Relaxed structures: NbMoCN

One point defect at a time was put into NbMoCN: N-on-C antisite; Mo-on-Nb antisite; Mo vacancy. The perfect cell has 36 atoms. Its lattice was held, and the atoms relaxed.

A neutral N-on-C antisite in NbMoCN (P3m1), 36-atom cell, relaxed in PBE (Quantum ESPRESSO):
{"group": "R3m", "cell": {"a": 8.9, "c": 16.577}, "sites": [["C", "3a", 0, 0, 0.3367], ["C", "3a", 0, 0, 0.6697], ["C", "18c", 0.0006, 0.3339, 0.67], ["Mo", "9b", 0.2218, 0.4437, 0.7492], ["Mo", "9b", 0.2219, 0.4439, 0.0822], ["Mo", "9b", 0.2221, 0.4443, 0.4152], ["N", "3a", 0, 0, 0.0018], ["N", "3a", 0, 0, 0.1627], ["N", "3a", 0, 0, 0.4969], ["N", "3a", 0, 0, 0.8306], ["N", "18c", 0, 0.3346, 0.4971], ["Nb", "9b", 0.1108, 0.5554, 0.5839], ["Nb", "9b", 0.1109, 0.5555, 0.2512], ["Nb", "9b", 0.1111, 0.2222, 0.2513]]}

A neutral Mo-on-Nb antisite in NbMoCN (P3m1), 36-atom cell, relaxed in PBE (Quantum ESPRESSO):
{"group": "R3m", "cell": {"a": 8.9, "c": 16.577}, "sites": [["C", "9b", 0.219, 0.1095, 0.4465], ["C", "9b", 0.222, 0.444, 0.7811], ["C", "9b", 0.222, 0.111, 0.7809], ["Mo", "3a", 0, 0, 0.3626], ["Mo", "9b", 0.1106, 0.5553, 0.1931], ["Mo", "9b", 0.1108, 0.5554, 0.8597], ["Mo", "9b", 0.111, 0.5555, 0.5267], ["N", "9b", 0.2182, 0.1091, 0.2757], ["N", "9b", 0.2219, 0.4437, 0.6081], ["N", "9b", 0.2221, 0.4442, 0.2746], ["Nb", "3a", 0, 0, 0.029], ["Nb", "3a", 0, 0, 0.6956], ["Nb", "18c", 0.0013, 0.3342, 0.0289]]}

A neutral Mo vacancy in NbMoCN (P3m1), 36-atom cell, relaxed in PBE (Quantum ESPRESSO):
{"group": "R3m", "cell": {"a": 8.9, "c": 16.577}, "sites": [["C", "9b", 0.0993, 0.5497, 0.5562], ["C", "9b", 0.1107, 0.2214, 0.2243], ["C", "9b", 0.1108, 0.5554, 0.2265], ["Mo", "3a", 0, 0, 0.3045], ["Mo", "3a", 0, 0, 0.6388], ["Mo", "18c", 0.0026, 0.3345, 0.9696], ["N", "9b", 0.0931, 0.5465, 0.7211], ["N", "9b", 0.1105, 0.221, 0.7203], ["N", "9b", 0.1111, 0.2222, 0.3868], ["Nb", "9b", 0.2173, 0.1087, 0.1349], ["Nb", "9b", 0.2213, 0.1106, 0.4743], ["Nb", "9b", 0.2214, 0.1107, 0.8116]]}
